Relaxed structures: NbMoRuNi

In NbMoRuNi, every Ni atom was replaced by Co, Cu, Ir or Pt. Each began in the structure of NbMoRuNi, and the atoms and the lattice relaxed within its symmetry.

NbMoRuNi (F-43m), unstable to distortion according to a learned potential, relaxed in vdW-DF3-opt1 (Quantum ESPRESSO):
{"group": "F-43m", "cell": {"a": 6.11}, "sites": [["Mo", "4c", 0.25, 0.25, 0.25], ["Nb", "4b", 0, 0, 0.5], ["Ni", "4a", 0, 0, 0], ["Ru", "4d", 0.25, 0.25, 0.75]]}

NbMoRuIr (F-43m), spin-polarized, unstable to distortion according to a learned potential, relaxed in PBEsol (VASP):
{"group": "F-43m", "cell": {"a": 6.226}, "sites": [["Ir", "4a", 0, 0, 0], ["Mo", "4c", 0.25, 0.25, 0.25], ["Nb", "4b", 0, 0, 0.5], ["Ru", "4d", 0.25, 0.25, 0.75]]}

NbMoRuPt (F-43m), unstable to distortion according to a learned potential, relaxed in PBEsol (VASP):
{"group": "F-43m", "cell": {"a": 6.252}, "sites": [["Mo", "4c", 0.25, 0.25, 0.25], ["Nb", "4b", 0, 0, 0.5], ["Pt", "4a", 0, 0, 0], ["Ru", "4d", 0.25, 0.25, 0.75]]}

NbMoRuPt (F-43m), unstable to distortion according to a learned potential, relaxed in vdW-DF3-opt1 (Quantum ESPRESSO):
{"group": "F-43m", "cell": {"a": 6.271}, "sites": [["Mo", "4c", 0.25, 0.25, 0.25], ["Nb", "4b", 0, 0, 0.5], ["Pt", "4a", 0, 0, 0], ["Ru", "4d", 0.25, 0.25, 0.75]]}

NbMoRuPt (F-43m), held on the lattice of NbMoRuNi, relaxed in PBEsol (VASP):
{"group": "F-43m", "cell": {"a": 6.095}, "sites": [["Mo", "4c", 0.25, 0.25, 0.25], ["Nb", "4b", 0, 0, 0.5], ["Pt", "4a", 0, 0, 0], ["Ru", "4d", 0.25, 0.25, 0.75]]}
